Crystal record: Pt5PdGe2Si (Pm)

The starting structure is that of Pt2Ge (P-62m), with 1/3 of the Ge replaced by Si and 1/6 of the Pt replaced by Pd in one ordered arrangement.

The geometry is from PBE (VASP, 500 eV cutoff) under symmetry constraints. Values from the machine-learned potential MACE-MPA-0 follow a separate relaxation.

Computing times, on virtual CPUs of a shared server
Method | k-points | One run
PBE (VASP) | 6×9×5 | 2.8 min on 2 CPUs
r2SCAN (VASP) | 6×9×5 | 4.3 min on 12 CPUs
MACE-MPA-0 | n/a | under 1 s on 1 CPU
One run is the wall time to compute the 9-atom cell from scratch, at fixed geometry with those k-points, plus any analysis of its bands, orbitals and charges, which differs between methods.

A machine-learned potential finds that this structure, once disturbed, distorts and gains at least 41 meV per atom. The density of states is a broadened average over interpolated bands, and can be 20% or more from the value at the Fermi level itself.

The crystal is monoclinic, Pm (No. 6), with a = 6.625 Å, b = 3.575 Å, c = 6.675 Å, β = 118.2°. Its sites are Si 1a (0.340, 0, 0.672); Ge 1a (0.671, 0, 0.336), 1b (0.006, 1/2, 0.001); Pd 1a (0.731, 0, 0.004); Pt 1b (0.377, 1/2, 0.968), 1b (0.593, 1/2, 0.632), 1b (0.001, 1/2, 0.385), 1a (0.000, 0, 0.719), 1a (0.282, 0, 0.285).

Property | PBE | MACE-MPA-0
Formation energy (eV/atom) | −0.453 | −0.463
Volume per atom (Å³) | 15.48 | 15.42
Density of states at E_F (states/eV per atom) | 0.23 | n/a

It has no band gap in PBE.

At 0 K, MACE-MPA-0 finds it unstable, with imaginary vibration at the zone centre (down to 31i cm⁻¹).